Relaxed structures: CdAl2O4

In CdAl2O4, one Cd atom in 8 was replaced by Zn or Ga. All runs used one cell of 56 atoms, in which the atoms and the lattice relaxed.

Zn substituting for Cd in CdAl2O4 (Fd-3m), 1 in 8, relaxed in PBE (Quantum ESPRESSO):
{"group": "P-43m", "cell": {"a": 8.44}, "sites": [["Al", "4e", 0.1259, 0.1259, 0.8741], ["Al", "12i", 0.1276, 0.3771, 0.6229], ["Cd", "3d", 0, 0, 0.5], ["Cd", "4e", 0.2507, 0.2507, 0.2507], ["O", "4e", 0.105, 0.105, 0.105], ["O", "4e", 0.3631, 0.3631, 0.6369], ["O", "12i", 0.1042, 0.395, 0.395], ["O", "12i", 0.1476, 0.1476, 0.6433], ["Zn", "1b", 0.5, 0.5, 0.5]]}

Ga substituting for Cd in CdAl2O4 (Fd-3m), 1 in 8, spin-polarized, relaxed in PBE (Quantum ESPRESSO):
{"group": "P-43m", "cell": {"a": 8.457}, "sites": [["Al", "4e", 0.1263, 0.1263, 0.8737], ["Al", "12i", 0.1251, 0.3775, 0.6225], ["Cd", "3d", 0, 0, 0.5], ["Cd", "4e", 0.2499, 0.2499, 0.2499], ["Ga", "1b", 0.5, 0.5, 0.5], ["O", "4e", 0.1046, 0.1046, 0.1046], ["O", "4e", 0.369, 0.369, 0.631], ["O", "12i", 0.1046, 0.3953, 0.3953], ["O", "12i", 0.1502, 0.1502, 0.6417]]}
